Relaxed structures: CdVO3

The crystal structure of CdVO3 was changed from Cmcm to Cmc21, Pnma or Cmmm. The composition was held, and the atoms and the lattice relaxed within each structure's symmetry.

CdVO3 (Cmcm), started as Cmcm, spin-polarized, relaxed in LDA+U (Quantum ESPRESSO):
{"group": "Cmcm", "cell": {"a": 5.436, "b": 10.94, "c": 5.231}, "sites": [["Cd", "4c", 0, 0.4047, 0.75], ["O", "4c", 0, 0.215, 0.75], ["O", "8e", 0.2243, 0, 0], ["V", "4c", 0, 0.0638, 0.75]]}

CdVO3 (Pnma), spin-polarized, relaxed in r2SCAN (VASP):
{"group": "Pnma", "cell": {"a": 5.334, "b": 7.562, "c": 5.272}, "sites": [["Cd", "4c", 0.0358, 0.75, 0.0086], ["O", "4c", 0.0244, 0.25, 0.4126], ["O", "8d", 0.2127, 0.0443, 0.7981], ["V", "4b", 0, 0, 0.5]]}

CdVO3 (Pnma), spin-polarized, relaxed in PBEsol (VASP):
{"group": "Pnma", "cell": {"a": 5.322, "b": 7.494, "c": 5.25}, "sites": [["Cd", "4c", 0.0359, 0.75, 0.0084], ["O", "4c", 0.0203, 0.25, 0.4152], ["O", "8d", 0.2094, 0.0435, 0.7941], ["V", "4b", 0, 0, 0.5]]}

CdVO3 (Pnma), spin-polarized, relaxed in LDA (CP2K) (doubtful):
{"group": "Pnma", "cell": {"a": 5.258, "b": 7.42, "c": 5.211}, "sites": [["Cd", "4c", 0.0315, 0.75, 0.006], ["O", "4c", 0.019, 0.25, 0.42], ["O", "8d", 0.2085, 0.0412, 0.7931], ["V", "4b", 0, 0, 0.5]]}

CdVO3 (Cmmm), spin-polarized, unstable to distortion according to a learned potential, relaxed in PBEsol (VASP) (doubtful: two programs disagree under PBEsol):
{"group": "Cmmm", "cell": {"a": 5.218, "b": 10.142, "c": 6.066}, "sites": [["Cd", "4i", 0, 0.1924, 0], ["O", "2a", 0, 0, 0], ["O", "2c", 0, 0.5, 0.5], ["O", "8m", 0.25, 0.25, 0.3075], ["V", "4j", 0, 0.3229, 0.5]]}

CdVO3 (Cmmm), spin-polarized, unstable to distortion according to a learned potential, relaxed in LDA+U (Quantum ESPRESSO):
{"group": "Cmmm", "cell": {"a": 5.153, "b": 10.159, "c": 5.936}, "sites": [["Cd", "4i", 0, 0.19, 0], ["O", "2a", 0, 0, 0], ["O", "2c", 0, 0.5, 0.5], ["O", "8m", 0.25, 0.25, 0.3045], ["V", "4j", 0, 0.3243, 0.5]]}

CdVO3 (Cmmm), spin-polarized, unstable to distortion according to a learned potential, relaxed in LDA (CP2K):
{"group": "Cmmm", "cell": {"a": 5.154, "b": 10.014, "c": 6.068}, "sites": [["Cd", "4i", 0, 0.1934, 0], ["O", "2a", 0, 0, 0], ["O", "2c", 0, 0.5, 0.5], ["O", "8m", 0.25, 0.25, 0.3086], ["V", "4j", 0, 0.322, 0.5]]}
